Relaxed structures: In2AlN3

One point defect at a time was put into In2AlN3: N vacancy (next to 3 Al and 1 In); Al vacancy; Al-on-In antisite (site 1 of 2). The perfect cell has 48 atoms. Its lattice was held, and the atoms relaxed.

A neutral N vacancy (next to 3 Al and 1 In) in In2AlN3 (P63mc), 48-atom cell, relaxed in r2SCAN:
{"group": "P3m1", "cell": {"a": 6.778, "c": 16.675}, "sites": [["Al", "1a", 0, 0, 0.9976], ["Al", "1c", "2/3", "1/3", 0.4984], ["Al", "3d", 0.0014, 0.5007, 0.9966], ["Al", "3d", 0.1831, 0.3662, 0.4992], ["In", "1a", 0, 0, 0.3392], ["In", "1a", 0, 0, 0.6415], ["In", "1c", "2/3", "1/3", 0.1594], ["In", "1c", "2/3", "1/3", 0.8392], ["In", "3d", 0.0012, 0.5006, 0.6643], ["In", "3d", 0.1648, 0.3297, 0.836], ["In", "3d", 0.1664, 0.3328, 0.1601], ["In", "3d", 0.5007, 0.0013, 0.3375], ["N", "1a", 0, 0, 0.211], ["N", "1a", 0, 0, 0.8864], ["N", "1c", "2/3", "1/3", 0.028], ["N", "1c", "2/3", "1/3", 0.3875], ["N", "1c", "2/3", "1/3", 0.7095], ["N", "3d", 0.0007, 0.5003, 0.5313], ["N", "3d", 0.0025, 0.5012, 0.8846], ["N", "3d", 0.1608, 0.3216, 0.7063], ["N", "3d", 0.1667, 0.3334, 0.3898], ["N", "3d", 0.1668, 0.3336, 0.0289], ["N", "3d", 0.5001, 0.0001, 0.2096]]}

A neutral N vacancy (next to 3 Al and 1 In) in In2AlN3 (P63mc), 48-atom cell, relaxed in PBEsol:
{"group": "P3m1", "cell": {"a": 6.77, "c": 16.644}, "sites": [["Al", "1a", 0, 0, 0.998], ["Al", "1c", "2/3", "1/3", 0.4988], ["Al", "3d", 0.0014, 0.5007, 0.997], ["Al", "3d", 0.1823, 0.3647, 0.4996], ["In", "1a", 0, 0, 0.339], ["In", "1a", 0, 0, 0.6416], ["In", "1c", "2/3", "1/3", 0.1595], ["In", "1c", "2/3", "1/3", 0.839], ["In", "3d", 0.001, 0.5005, 0.6642], ["In", "3d", 0.1648, 0.3296, 0.8358], ["In", "3d", 0.1664, 0.3328, 0.1601], ["In", "3d", 0.5006, 0.0012, 0.3375], ["N", "1a", 0, 0, 0.2108], ["N", "1a", 0, 0, 0.8861], ["N", "1c", "2/3", "1/3", 0.0282], ["N", "1c", "2/3", "1/3", 0.3872], ["N", "1c", "2/3", "1/3", 0.7095], ["N", "3d", 0.0026, 0.5013, 0.8843], ["N", "3d", 0.1607, 0.3214, 0.7061], ["N", "3d", 0.1667, 0.3333, 0.3894], ["N", "3d", 0.1668, 0.3336, 0.0291], ["N", "3d", 0.5, 0.0001, 0.2096], ["N", "3d", 0.5002, 0.0003, 0.5315]]}

A neutral N vacancy (next to 3 Al and 1 In) in In2AlN3 (P63mc), 48-atom cell, relaxed in r2SCAN+D3(BJ)-ATM:
{"group": "P3m1", "cell": {"a": 6.76, "c": 16.646}, "sites": [["Al", "1a", 0, 0, 0.9976], ["Al", "1c", "2/3", "1/3", 0.4985], ["Al", "3d", 0.0014, 0.5007, 0.9966], ["Al", "3d", 0.1827, 0.3654, 0.4994], ["In", "1a", 0, 0, 0.3392], ["In", "1a", 0, 0, 0.6409], ["In", "1c", "2/3", "1/3", 0.1593], ["In", "1c", "2/3", "1/3", 0.8392], ["In", "3d", 0.0011, 0.5006, 0.6643], ["In", "3d", 0.1648, 0.3296, 0.8358], ["In", "3d", 0.1664, 0.3328, 0.16], ["In", "3d", 0.5006, 0.0012, 0.3375], ["N", "1a", 0, 0, 0.2111], ["N", "1a", 0, 0, 0.8864], ["N", "1c", "2/3", "1/3", 0.0279], ["N", "1c", "2/3", "1/3", 0.3876], ["N", "1c", "2/3", "1/3", 0.7096], ["N", "3d", 0.0004, 0.5002, 0.5314], ["N", "3d", 0.0026, 0.5013, 0.8846], ["N", "3d", 0.1605, 0.321, 0.7062], ["N", "3d", 0.1666, 0.3332, 0.3899], ["N", "3d", 0.1668, 0.3336, 0.0289], ["N", "3d", 0.5001, 0.0001, 0.2097]]}

A neutral Al vacancy in In2AlN3 (P63mc), 48-atom cell, spin-polarized, relaxed in r2SCAN:
{"group": "P3m1", "cell": {"a": 6.778, "c": 16.675}, "sites": [["Al", "1c", "2/3", "1/3", 0.4977], ["Al", "3d", 0.1662, 0.3323, 0.4976], ["Al", "3d", 0.5011, 0.0022, 0.9977], ["In", "1a", 0, 0, 0.3367], ["In", "1a", 0, 0, 0.6618], ["In", "1c", "2/3", "1/3", 0.1618], ["In", "1c", "2/3", "1/3", 0.8357], ["In", "3d", 0.0002, 0.5001, 0.6593], ["In", "3d", 0.1677, 0.3354, 0.1609], ["In", "3d", 0.1723, 0.3445, 0.838], ["In", "3d", 0.5002, 0.0004, 0.3387], ["N", "1a", 0, 0, 0.2074], ["N", "1a", 0, 0, 0.5304], ["N", "1a", 0, 0, 0.8648], ["N", "1c", "2/3", "1/3", 0.0296], ["N", "1c", "2/3", "1/3", 0.3869], ["N", "1c", "2/3", "1/3", 0.7075], ["N", "3d", 0.0002, 0.5001, 0.529], ["N", "3d", 0.1659, 0.3318, 0.3863], ["N", "3d", 0.1678, 0.3356, 0.7088], ["N", "3d", 0.1959, 0.3918, 0.0341], ["N", "3d", 0.5004, 0.0008, 0.2108], ["N", "3d", 0.5023, 0.0046, 0.8861]]}

A neutral Al vacancy in In2AlN3 (P63mc), 48-atom cell, spin-polarized, relaxed in PBEsol:
{"group": "P3m1", "cell": {"a": 6.77, "c": 16.644}, "sites": [["Al", "1c", "2/3", "1/3", 0.4984], ["Al", "3d", 0.1661, 0.3323, 0.4983], ["Al", "3d", 0.501, 0.0021, 0.9974], ["In", "1a", 0, 0, 0.3365], ["In", "1a", 0, 0, 0.6621], ["In", "1c", "2/3", "1/3", 0.1611], ["In", "1c", "2/3", "1/3", 0.8355], ["In", "3d", 0.0005, 0.5003, 0.6596], ["In", "3d", 0.1676, 0.3352, 0.1599], ["In", "3d", 0.1696, 0.3392, 0.8385], ["In", "3d", 0.5002, 0.0003, 0.3384], ["N", "1a", 0, 0, 0.2073], ["N", "1a", 0, 0, 0.5304], ["N", "1a", 0, 0, 0.8696], ["N", "1c", "2/3", "1/3", 0.0295], ["N", "1c", "2/3", "1/3", 0.3866], ["N", "1c", "2/3", "1/3", 0.7071], ["N", "3d", 0.0002, 0.5001, 0.529], ["N", "3d", 0.1659, 0.3319, 0.3861], ["N", "3d", 0.1677, 0.3355, 0.7086], ["N", "3d", 0.1958, 0.3915, 0.0341], ["N", "3d", 0.5004, 0.0008, 0.2107], ["N", "3d", 0.502, 0.004, 0.8852]]}

A neutral Al vacancy in In2AlN3 (P63mc), 48-atom cell, spin-polarized, relaxed in r2SCAN+D3(BJ)-ATM:
{"group": "P3m1", "cell": {"a": 6.76, "c": 16.646}, "sites": [["Al", "1c", "2/3", "1/3", 0.4978], ["Al", "3d", 0.1662, 0.3324, 0.4977], ["Al", "3d", 0.5013, 0.0026, 0.9976], ["In", "1a", 0, 0, 0.3367], ["In", "1a", 0, 0, 0.6616], ["In", "1c", "2/3", "1/3", 0.1617], ["In", "1c", "2/3", "1/3", 0.8354], ["In", "3d", 0.0004, 0.5002, 0.6592], ["In", "3d", 0.1676, 0.3352, 0.1607], ["In", "3d", 0.1722, 0.3443, 0.8381], ["In", "3d", 0.5002, 0.0003, 0.3386], ["N", "1a", 0, 0, 0.2074], ["N", "1a", 0, 0, 0.5304], ["N", "1a", 0, 0, 0.8658], ["N", "1c", "2/3", "1/3", 0.0296], ["N", "1c", "2/3", "1/3", 0.3869], ["N", "1c", "2/3", "1/3", 0.7074], ["N", "3d", 0.0003, 0.5001, 0.529], ["N", "3d", 0.1659, 0.3318, 0.3864], ["N", "3d", 0.1677, 0.3355, 0.709], ["N", "3d", 0.1956, 0.3912, 0.0339], ["N", "3d", 0.5004, 0.0007, 0.2108], ["N", "3d", 0.5024, 0.0049, 0.8861]]}

A neutral Al-on-In antisite (site 1 of 2) in In2AlN3 (P63mc), 48-atom cell, relaxed in r2SCAN:
{"group": "P3m1", "cell": {"a": 6.778, "c": 16.675}, "sites": [["Al", "1b", "1/3", "2/3", 0.4986], ["Al", "1b", "1/3", "2/3", 0.84], ["Al", "1c", "2/3", "1/3", 0.9953], ["Al", "3d", 0.1694, 0.3388, 0.9939], ["Al", "3d", 0.3337, 0.1668, 0.4995], ["In", "1b", "1/3", "2/3", 0.1602], ["In", "1c", "2/3", "1/3", 0.3379], ["In", "1c", "2/3", "1/3", 0.6612], ["In", "3d", 0.1664, 0.3327, 0.3381], ["In", "3d", 0.1701, 0.3403, 0.6643], ["In", "3d", 0.3324, 0.1662, 0.8379], ["In", "3d", 0.3326, 0.1663, 0.1582], ["N", "1b", "1/3", "2/3", 0.0289], ["N", "1b", "1/3", "2/3", 0.3863], ["N", "1b", "1/3", "2/3", 0.724], ["N", "1c", "2/3", "1/3", 0.2076], ["N", "1c", "2/3", "1/3", 0.5302], ["N", "1c", "2/3", "1/3", 0.8845], ["N", "3d", 0.1661, 0.3322, 0.2084], ["N", "3d", 0.1678, 0.3355, 0.5318], ["N", "3d", 0.1805, 0.3609, 0.8809], ["N", "3d", 0.3319, 0.166, 0.0257], ["N", "3d", 0.333, 0.1665, 0.7092], ["N", "3d", 0.3333, 0.1666, 0.3871]]}

A neutral Al-on-In antisite (site 1 of 2) in In2AlN3 (P63mc), 48-atom cell, relaxed in PBEsol:
{"group": "P3m1", "cell": {"a": 6.77, "c": 16.644}, "sites": [["Al", "1a", 0, 0, 0.4988], ["Al", "1a", 0, 0, 0.8398], ["Al", "1b", "1/3", "2/3", 0.9959], ["Al", "3d", 0.0003, 0.5001, 0.4998], ["Al", "3d", 0.3283, 0.1642, 0.9943], ["In", "1a", 0, 0, 0.1602], ["In", "1b", "1/3", "2/3", 0.3378], ["In", "1b", "1/3", "2/3", 0.6613], ["In", "3d", 0.3264, 0.1632, 0.6642], ["In", "3d", 0.3339, 0.167, 0.3379], ["In", "3d", 0.5004, 0.0008, 0.1583], ["In", "3d", 0.5005, 0.001, 0.8378], ["N", "1a", 0, 0, 0.029], ["N", "1a", 0, 0, 0.386], ["N", "1a", 0, 0, 0.7235], ["N", "1b", "1/3", "2/3", 0.2076], ["N", "1b", "1/3", "2/3", 0.5303], ["N", "1b", "1/3", "2/3", 0.8843], ["N", "3d", 0.3065, 0.1533, 0.8808], ["N", "3d", 0.3312, 0.1656, 0.5318], ["N", "3d", 0.3343, 0.1672, 0.2084], ["N", "3d", 0.5, 0.0001, 0.3869], ["N", "3d", 0.5002, 0.0004, 0.7092], ["N", "3d", 0.5008, 0.0015, 0.026]]}

A neutral Al-on-In antisite (site 1 of 2) in In2AlN3 (P63mc), 48-atom cell, relaxed in r2SCAN+D3(BJ)-ATM:
{"group": "P3m1", "cell": {"a": 6.76, "c": 16.646}, "sites": [["Al", "1a", 0, 0, 0.4986], ["Al", "1a", 0, 0, 0.8401], ["Al", "1b", "1/3", "2/3", 0.9954], ["Al", "3d", 0.0003, 0.5002, 0.4996], ["Al", "3d", 0.3279, 0.164, 0.9939], ["In", "1a", 0, 0, 0.1601], ["In", "1b", "1/3", "2/3", 0.3379], ["In", "1b", "1/3", "2/3", 0.6611], ["In", "3d", 0.3263, 0.1631, 0.6643], ["In", "3d", 0.334, 0.167, 0.338], ["In", "3d", 0.5004, 0.0008, 0.1581], ["In", "3d", 0.5005, 0.001, 0.8379], ["N", "1a", 0, 0, 0.0289], ["N", "1a", 0, 0, 0.3864], ["N", "1a", 0, 0, 0.7241], ["N", "1b", "1/3", "2/3", 0.2076], ["N", "1b", "1/3", "2/3", 0.5302], ["N", "1b", "1/3", "2/3", 0.8845], ["N", "3d", 0.3058, 0.1529, 0.881], ["N", "3d", 0.3312, 0.1656, 0.5318], ["N", "3d", 0.3344, 0.1672, 0.2084], ["N", "3d", 0.5, 0.0001, 0.3872], ["N", "3d", 0.5002, 0.0004, 0.7093], ["N", "3d", 0.5007, 0.0015, 0.0257]]}
